Crystal record: TiCrAlC (P-6m2)

This crystal was built from TiCrAlC (P63mc; itself made from Ti2AlC by substitution) by rearranging the Ti and Cr atoms into a pattern of space group P3m1.

How was it computed?
Quantum ESPRESSO relaxed the cell in PBEsol, with GBRV 1.5 ultrasoft PBEsol pseudopotentials, cutoffs of 40 Ry for the orbitals and 320 Ry for the density, and Gaussian smearing of 0.1 eV. That geometry also served for r2SCAN (VASP). A copy was also relaxed with the machine-learned potential MACE-MPA-0.

Computing times, on virtual CPUs of a shared server
Method | k-points | One run
PBEsol (Quantum ESPRESSO) | 12×12×1 | 2 min on 8 CPUs
r2SCAN (VASP) | 12×12×1 | not given
MACE-MPA-0 | n/a | under 1 s on 1 CPU
One run is the wall time to compute the 16-atom cell from scratch, at fixed geometry with those k-points, plus any analysis of its bands, orbitals and charges, which differs between methods.

The density of states is a broadened average over interpolated bands, and can be 20% or more from the value at the Fermi level itself. The properties listed below are for a state with no moment on Cr. The formation energy's elemental references include diamond-cubic C.

Where are the atoms?
The crystal is hexagonal (P-6m2). Its primitive cell in extended XYZ format, in Å:
16
Lattice="2.9336 0 0 -1.4668 2.5406 0 0 0 26.0596" pbc="T T T"
C 0 0 25.857
C 0 0 13.226
C 0 0 6.717
C 0 0 19.349
Al 0 1.694 10.178
Al 0 1.694 22.397
Al 1.467 0.847 3.257
Al 1.467 0.847 16.287
Ti 0 1.694 0.959
Ti 1.467 0.847 7.895
Ti 1.467 0.847 24.68
Ti 0 1.694 5.556
Cr 0 1.694 14.239
Cr 1.467 0.847 20.357
Cr 1.467 0.847 12.218
Cr 0 1.694 18.335

What does the calculation predict?
Property | PBEsol | MACE-MPA-0 | r2SCAN
Formation energy (eV/atom) | −0.475 | −0.459 | n/a
Volume per atom (Å³) | 12.14 | 12.45 | n/a
Bulk modulus (GPa) | n/a | 161 | n/a
Density of states within 0.4 eV of E_F (states/eV per atom) | 0.60 | n/a | 0.52

It has no band gap in PBEsol, and the states at the Fermi level are mainly Cr d and Ti d.

What is known of its stability?
At 0 K, MACE-MPA-0 finds no imaginary vibration in a supercell of 64 atoms. In PBEsol another ordering, of space group P63mc, lies 33 meV/atom lower.